Relaxed structures: InGaAl2N4

One point defect at a time was put into InGaAl2N4: N vacancy (site 3 of 4); Al-on-In antisite; Cu interstitial. The perfect cell has 32 atoms. Its lattice was held, and the atoms relaxed.

A neutral N vacancy (site 3 of 4) in InGaAl2N4 (Pm), 32-atom cell, spin-polarized, relaxed in PBEsol (VASP):
31
Lattice="-5.2241 0 -5.5939 5.2584 0 -5.6256 5.2413 -6.4409 -0.0159" pbc="T T T"
N 0.753 -1.642 -10.401
N 3.306 -3.229 -9.522
Ga 0.08 0 -9.478
N 0.492 -3.222 -7.455
In 2.657 -3.237 -7.499
N 5.733 -3.219 -7.471
In -2.58 0 -7.502
In 2.249 0 -7.451
Al -0.034 -4.857 -6.554
Al 5.207 -1.584 -6.57
N 3.447 -4.857 -6.386
Al 5.285 -4.722 -6.4
Al 0.044 -1.719 -6.384
N -1.794 -1.584 -6.37
N 3.34 -1.571 -6.435
N 0.736 -4.799 -4.791
Al 2.66 -4.842 -4.687
Al 7.901 -4.837 -4.723
Al -2.582 -1.599 -4.671
Al 2.659 -1.604 -4.707
N 5.973 -4.816 -4.642
N 0.732 -1.625 -4.626
N 3.289 -3.212 -3.913
N 3.313 0 -3.92
Ga 0.011 -3.26 -3.771
Ga 5.252 -3.181 -3.787
N -2.008 0 -3.819
Ga -0.04 0 -3.742
In 2.64 -3.204 -1.889
N 0.499 0 -1.853
N 3.323 -4.87 -0.825

A neutral Al-on-In antisite in InGaAl2N4 (Pm), 32-atom cell, relaxed in PBEsol (VASP):
32
Lattice="-5.2241 0 -5.5939 5.2584 0 -5.6256 5.2413 -6.4409 -0.0159" pbc="T T T"
N 0.722 -1.614 -10.341
N 3.285 -3.243 -9.53
Ga 0.075 0 -9.37
N 0.462 -3.232 -7.452
In 2.638 -3.222 -7.487
N 5.703 -3.209 -7.468
In -2.613 0 -7.475
N 0.685 0 -7.453
Al 2.643 0 -7.471
Al -0.046 -4.851 -6.524
Al 5.289 -4.849 -6.528
Al 0.048 -1.592 -6.512
Al 5.195 -1.59 -6.54
N 3.295 -1.473 -6.491
N 3.413 -4.844 -6.364
N -1.828 -1.596 -6.348
Al 7.889 -4.863 -4.738
N 0.704 -4.827 -4.731
Al 2.639 -4.842 -4.662
N 5.953 -4.848 -4.709
N 0.712 -1.593 -4.693
Al 2.647 -1.577 -4.722
Al -2.602 -1.599 -4.646
N 3.268 -3.198 -3.92
N 3.319 0 -3.885
Ga 0.002 -3.217 -3.79
Ga 5.243 -3.224 -3.806
Ga -0.039 0 -3.75
N -2.046 0 -3.696
In 2.621 -3.219 -1.878
N 0.47 0 -1.841
N 3.278 -4.968 -0.881

A neutral Cu interstitial in InGaAl2N4 (Pm), 32-atom cell, relaxed in PBEsol (VASP):
33
Lattice="-5.2241 0 -5.5939 5.2584 0 -5.6256 5.2413 -6.4409 -0.0159" pbc="T T T"
N 0.725 -1.61 -10.225
N 3.214 -3.232 -9.45
Ga 5.267 -6.436 -9.344
N 5.707 -6.435 -7.423
In 7.86 -6.425 -7.433
N 0.466 -3.226 -7.407
In 2.619 -3.236 -7.417
N 5.593 -3.243 -7.385
In -2.574 -0.013 -7.409
Al -0.032 -4.817 -6.463
Al 5.209 -4.844 -6.479
Al 0.011 -1.61 -6.477
N 3.353 -4.851 -6.319
N -1.814 -1.61 -6.259
N 3.298 -1.61 -6.306
Al 5.131 -1.61 -6.33
N 0.702 -4.844 -4.681
N 5.944 -4.817 -4.697
Al 7.849 -4.844 -4.653
N 0.683 -1.61 -4.703
Al 2.608 -4.817 -4.637
Al -2.62 -1.61 -4.615
Al 2.649 -1.61 -4.592
N 8.553 -6.411 -3.88
N 3.312 -3.251 -3.864
N 3.197 -6.429 -3.84
Ga 5.109 -6.313 -3.827
Ga -0.132 -3.349 -3.812
Ga 5.25 -3.225 -3.734
Cu 0.998 -1.61 -2.752
N 5.576 -6.419 -1.775
In 2.65 -3.208 -1.815
N 3.336 -4.811 -0.71
